Crystal record: FeCo2Pt (Pmm2)

This crystal was derived from FeCo2Pd (Pmm2; itself made from Co by substitution) by replacing Pd by Pt.

Method
VASP relaxed the cell in PBEsol, with PBE PAW potentials (Fe, Co, Pt), a 450 eV cutoff, Gaussian smearing of 0.1 eV. A copy was also relaxed with the machine-learned potential MACE-MPA-0.

Computing times, on virtual CPUs of a shared server
Method | k-points | One run
PBEsol (VASP) | 14×9×9 | 2.6 min on 4 CPUs
MACE-MPA-0 | n/a | under 1 s on 1 CPU
One run is the wall time to compute the 4-atom cell from scratch, at fixed geometry with those k-points, plus any analysis of its bands, orbitals and charges, which differs between methods.

The density of states is a broadened average over interpolated bands, and can be 20% or more from the value at the Fermi level itself. The Fermi velocity is from interpolated bands, which at times puts it 10 to 20% too low. Bulk FeCo2Pt was computed with parallel spins. At its relaxed geometry under PBEsol, one antiparallel start ends about 140 meV per magnetic atom higher, and no other order was tried.

Structure
data_FeCo2Pt
_symmetry_space_group_name_H-M 'Pmm2'
_symmetry_Int_Tables_number 25
_cell_length_a 2.627
_cell_length_b 4.139
_cell_length_c 4.39
_cell_angle_alpha 90
_cell_angle_beta 90
_cell_angle_gamma 90
loop_
_atom_site_label
_atom_site_fract_x
_atom_site_fract_y
_atom_site_fract_z
Fe1 0.5 0.5 0.8157
Co1 0 0.5 0.3392
Co2 0 0 0.6717
Pt1 0.5 0 0.1734

Stability
At 0 K, MACE-MPA-0 finds no imaginary vibration in a supercell of 64 atoms.

Properties
Property | PBEsol | MACE-MPA-0
Formation energy (eV/atom) | −0.030 | −0.053
Spin moment per atom (μB) | 1.56 | n/a
Volume per atom (Å³) | 11.93 | 12.65
Bulk modulus (GPa) | n/a | 192
Density of states at E_F (states/eV per atom) | 0.91 | n/a
Mean Fermi velocity (10⁵ m/s) | 2.6 | n/a

It has no band gap in PBEsol.